Relaxed structures: Mn2PtPd

Films of Mn2PtPd with (110) faces were cut to different thicknesses. Each has the bulk's composition, and bare surfaces. Indices refer to the conventional cell of the ordered crystal (Pmmm). On the tetragonal axes of the simpler crystal in which Pd and Pt aren't told apart, (110) is of the type {101}. The in-plane lattice was held at the bulk's, and all atoms relaxed.

Mn2PtPd (Pmmm), spin-polarized, not the ground state, relaxed in PBEsol (Quantum ESPRESSO):
{"group": "Pmmm", "cell": {"a": 2.899, "b": 3.426, "c": 5.807}, "sites": [["Mn", "2q", 0, 0, 0.2506], ["Pd", "1f", 0.5, 0.5, 0], ["Pt", "1h", 0.5, 0.5, 0.5]]}

The (110) surface of Mn2PtPd (Pmmm), 4.4 Å film, spin-polarized, not the ground state, relaxed in PBEsol (Quantum ESPRESSO):
8
Lattice="5.8068 0 0 0 4.4886 0 0 0 15.2151" pbc="T T F"
Mn 1.474 2.815 6.433
Mn 4.333 2.815 6.433
Pd 0 0.57 6.632
Pt 2.903 0.57 6.636
Pd 0 2.815 8.583
Pt 2.903 2.815 8.579
Mn 1.474 0.57 8.782
Mn 4.333 0.57 8.782

The (110) surface of Mn2PtPd (Pmmm), 6.6 Å film, spin-polarized, not the ground state, relaxed in PBEsol (Quantum ESPRESSO):
12
Lattice="5.8068 0 0 0 4.4886 0 0 0 17.4301" pbc="T T F"
Mn 1.482 3.005 6.46
Mn 4.325 3.005 6.46
Pd 0 0.76 6.575
Pt 2.903 0.76 6.612
Mn 1.448 0.76 8.715
Mn 4.359 0.76 8.715
Pd 0 3.005 8.715
Pt 2.903 3.005 8.715
Pt 2.903 0.76 10.818
Pd 0 0.76 10.855
Mn 1.482 3.005 10.971
Mn 4.325 3.005 10.971

The (110) surface of Mn2PtPd (Pmmm), 8.9 Å film, spin-polarized, not the ground state, relaxed in PBEsol (Quantum ESPRESSO):
16
Lattice="5.8068 0 0 0 4.4886 0 0 0 19.6452" pbc="T T F"
Mn 1.485 3.165 6.426
Mn 4.321 3.165 6.426
Pd 0 0.921 6.613
Pt 2.903 0.921 6.643
Mn 1.45 0.93 8.749
Mn 4.357 0.93 8.749
Pd 0 3.172 8.66
Pt 2.903 3.171 8.683
Mn 1.45 3.215 10.897
Mn 4.357 3.215 10.897
Pd 0 0.974 10.985
Pt 2.903 0.974 10.962
Pd 0 3.224 13.033
Pt 2.903 3.225 13.002
Mn 1.485 0.981 13.219
Mn 4.321 0.981 13.219
